Relaxed structures: SnGeSe2

Films of SnGeSe2 with (11-20) faces were cut to different thicknesses. Each has the bulk's composition, and bare surfaces. The in-plane lattice was held at the bulk's, and all atoms relaxed.

The (11-20) surface of SnGeSe2 (R3m), 4.1 Å film, relaxed in PBE (GPAW):
8
Lattice="7.3862 0 0 -2.2936 6.7499 0 0 0 15.0612" pbc="T T F"
Sn 6.243 3.319 6.487
Ge 1.397 6.602 6.677
Se 1.138 1.73 6.757
Se 3.535 5.083 6.847
Se 4.682 1.708 8.214
Se -0.008 5.105 8.305
Ge 2.544 3.227 8.385
Sn 5.097 6.694 8.575

The (11-20) surface of SnGeSe2 (R3m), 6.2 Å film, relaxed in PBE (GPAW):
12
Lattice="7.3862 0 0 -2.2936 6.7499 0 0 0 17.1225" pbc="T T F"
Sn -1.03 3.251 6.538
Se 1.067 1.772 6.607
Se 3.387 5.082 6.605
Ge 1.56 6.55 6.74
Sn 7.272 0.01 8.561
Se 4.817 1.725 8.561
Ge 2.319 3.34 8.561
Se 0.088 5.065 8.561
Ge 1.56 6.55 10.383
Se 1.067 1.772 10.516
Se 3.387 5.082 10.518
Sn -1.03 3.251 10.584

The (11-20) surface of SnGeSe2 (R3m), 8.2 Å film, relaxed in PBE (GPAW):
16
Lattice="7.3862 0 0 -2.2936 6.7499 0 0 0 19.1837" pbc="T T F"
Sn -1.114 3.303 6.449
Se 1.153 1.739 6.566
Se 3.504 5.051 6.601
Ge 1.443 6.584 6.643
Se 4.7 1.706 8.215
Ge 2.491 3.271 8.221
Se 0.019 5.099 8.307
Sn 5.045 6.713 8.384
Sn 6.192 3.338 10.799
Se 1.166 1.724 10.877
Se 3.554 5.081 10.969
Ge 1.344 6.646 10.963
Ge 2.59 3.209 12.541
Se 4.651 1.676 12.583
Se 0.007 5.114 12.617
Sn -2.26 6.678 12.735
